Relaxed structures: CuO

The amount of N in CuO was varied, by putting it in place of one O atom in cells of 32, 16 and 8 atoms. In each cell the atoms and the lattice relaxed.

CuO (F-43m), relaxed in r2SCAN (VASP):
{"group": "F-43m", "cell": {"a": 4.47}, "sites": [["Cu", "4a", 0, 0, 0], ["O", "4d", 0.25, 0.25, 0.75]]}

CuO (F-43m), relaxed in r2SCAN+rVV10 (VASP):
{"group": "F-43m", "cell": {"a": 4.456}, "sites": [["Cu", "4a", 0, 0, 0], ["O", "4d", 0.25, 0.25, 0.75]]}

N substituting for O in CuO (F-43m), 6.25% N, relaxed in r2SCAN (VASP):
{"group": "I-43m", "cell": {"a": 8.927}, "sites": [["Cu", "8c", 0.1187, 0.1187, 0.8813], ["Cu", "24g", 0.1226, 0.3736, 0.6264], ["N", "2a", 0, 0, 0], ["O", "6b", 0, 0, 0.5], ["O", "24g", 0.001, 0.2482, 0.2482]]}

N substituting for O in CuO (F-43m), 6.25% N, relaxed in PBEsol (Quantum ESPRESSO):
{"group": "I-43m", "cell": {"a": 8.892}, "sites": [["Cu", "8c", 0.1183, 0.1183, 0.8817], ["Cu", "24g", 0.1218, 0.3731, 0.6269], ["N", "2a", 0, 0, 0], ["O", "6b", 0, 0, 0.5], ["O", "24g", 0.0013, 0.2478, 0.2478]]}

N substituting for O in CuO (F-43m), 12.5% N, relaxed in r2SCAN (VASP):
{"group": "F-43m", "cell": {"a": 8.916}, "sites": [["Cu", "16e", 0.1195, 0.1195, 0.1195], ["Cu", "16e", 0.1245, 0.1245, 0.6245], ["N", "4a", 0, 0, 0], ["O", "4b", 0, 0, 0.5], ["O", "24g", 0.0019, 0.25, 0.25]]}

N substituting for O in CuO (F-43m), 12.5% N, relaxed in PBEsol (Quantum ESPRESSO):
{"group": "F-43m", "cell": {"a": 8.879}, "sites": [["Cu", "16e", 0.119, 0.119, 0.119], ["Cu", "16e", 0.1246, 0.1246, 0.6246], ["N", "4a", 0, 0, 0], ["O", "4b", 0, 0, 0.5], ["O", "24g", 0.0022, 0.25, 0.25]]}

N substituting for O in CuO (F-43m), 25% N, relaxed in r2SCAN (VASP):
{"group": "P-43m", "cell": {"a": 4.446}, "sites": [["Cu", "4e", 0.2383, 0.2383, 0.7617], ["N", "1a", 0, 0, 0], ["O", "3c", 0, 0.5, 0.5]]}

N substituting for O in CuO (F-43m), 25% N, relaxed in PBEsol (Quantum ESPRESSO):
{"group": "P-43m", "cell": {"a": 4.426}, "sites": [["Cu", "4e", 0.2377, 0.2377, 0.7623], ["N", "1a", 0, 0, 0], ["O", "3c", 0, 0.5, 0.5]]}

N substituting for O in CuO (F-43m), 25% N, relaxed in r2SCAN+rVV10 (VASP):
{"group": "P-43m", "cell": {"a": 4.433}, "sites": [["Cu", "4e", 0.2386, 0.2386, 0.7614], ["N", "1a", 0, 0, 0], ["O", "3c", 0, 0.5, 0.5]]}
